Relaxed structures: W3MoO12

Biaxial strain was applied to W3MoO12 in the (001) plane. Positive strain is tensile. The atoms and the rest of the lattice relaxed, so that the only stress is the imposed one.

W3MoO12 (I4mm), -1% biaxial strain in the (001) plane, relaxed in PBEsol (VASP):
{"group": "I4mm", "cell": {"a": 7.449, "c": 7.953}, "sites": [["Mo", "2a", 0, 0, 0.2119], ["O", "2a", 0, 0, 0.4928], ["O", "2a", 0, 0, 0.9947], ["O", "4b", 0, 0.5, 0.0076], ["O", "8d", 0, 0.2492, 0.2493], ["O", "8d", 0, 0.2498, 0.7509], ["W", "2a", 0, 0, 0.7125], ["W", "4b", 0, 0.5, 0.2861]]}

W3MoO12 (I4mm), -2% biaxial strain in the (001) plane, relaxed in PBEsol (VASP):
{"group": "I4mm", "cell": {"a": 7.374, "c": 8.047}, "sites": [["Mo", "2a", 0, 0, 0.2075], ["O", "2a", 0, 0, 0.4913], ["O", "2a", 0, 0, 0.9936], ["O", "4b", 0, 0.5, 0.0089], ["O", "8d", 0, 0.2491, 0.2492], ["O", "8d", 0, 0.2497, 0.7509], ["W", "2a", 0, 0, 0.7078], ["W", "4b", 0, 0.5, 0.2908]]}

W3MoO12 (I4mm), -3% biaxial strain in the (001) plane, relaxed in PBEsol (VASP):
{"group": "I4mm", "cell": {"a": 7.299, "c": 8.171}, "sites": [["Mo", "2a", 0, 0, 0.2031], ["O", "2a", 0, 0, 0.4902], ["O", "2a", 0, 0, 0.9932], ["O", "4b", 0, 0.5, 0.0096], ["O", "8d", 0, 0.2492, 0.2493], ["O", "8d", 0, 0.2497, 0.7508], ["W", "2a", 0, 0, 0.7028], ["W", "4b", 0, 0.5, 0.2957]]}

W3MoO12 (I4mm), -3% biaxial strain in the (001) plane, other dimensions held, relaxed in PBEsol (VASP):
{"group": "I4mm", "cell": {"a": 7.299, "c": 7.876}, "sites": [["Mo", "2a", 0, 0, 0.2057], ["O", "2a", 0, 0, 0.485], ["O", "2a", 0, 0, 0.9872], ["O", "4b", 0, 0.5, 0.015], ["O", "8d", 0, 0.249, 0.2493], ["O", "8d", 0, 0.2497, 0.751], ["W", "2a", 0, 0, 0.706], ["W", "4b", 0, 0.5, 0.2924]]}
